Tetragonal P4As from first principles

P4As was derived from Bi4Sb (I4/mmm; itself made from Bi by substitution) by replacing Sb by P, then replacing P by As, then replacing Bi by P.

PBE: plane-wave DFT (Quantum ESPRESSO), gave the structure
MACE-MPA-0: machine-learned potential, relaxed for itself

Computing times, on virtual CPUs of a shared server
Method | k-points | One run
PBE (Quantum ESPRESSO) | 11×11×11 | 2.2 min on 2 CPUs
LAK (VASP) | 11×11×11 | not given
MACE-MPA-0 | n/a | under 1 s on 1 CPU
One run is the wall time to compute the 5-atom cell from scratch, at fixed geometry with those k-points, plus any analysis of its bands, orbitals and charges, which differs between methods.

An atom moved by 0.9 Å as the cell relaxed, so its bonds may not be those that it was built with. The cell's proportions changed by 22% as it relaxed. A machine-learned potential finds that this structure, once disturbed, distorts and gains at least 198 meV per atom. The density of states is a broadened average over interpolated bands, and can be 20% or more from the value at the Fermi level itself. The formation energy's elemental references include orthorhombic P.

The crystal is tetragonal (I4/mmm). Its primitive cell in POSCAR format:
P4As
1.0
0 -3.4691 0
-3.4691 0 0
1.7345 -1.7345 -7.4334
As P
1 4
Direct
0 0 0
0.7369 0.2631 0.5262
0.4108 0.5892 0.1785
0.5892 0.4108 0.8215
0.2631 0.7369 0.4738

Property | PBE | MACE-MPA-0
Formation energy (eV/atom) | 0.384 | 0.372
Volume per atom (Å³) | 17.89 | 17.70
Density of states at E_F (states/eV per atom) | 0.37 | n/a

It has no band gap in PBE, and the states at the Fermi level are mainly P p.

At 0 K, PBE in the program VASP finds it unstable, with imaginary vibration at the zone centre (down to 201i cm⁻¹). In PBE it is unstable against its elements.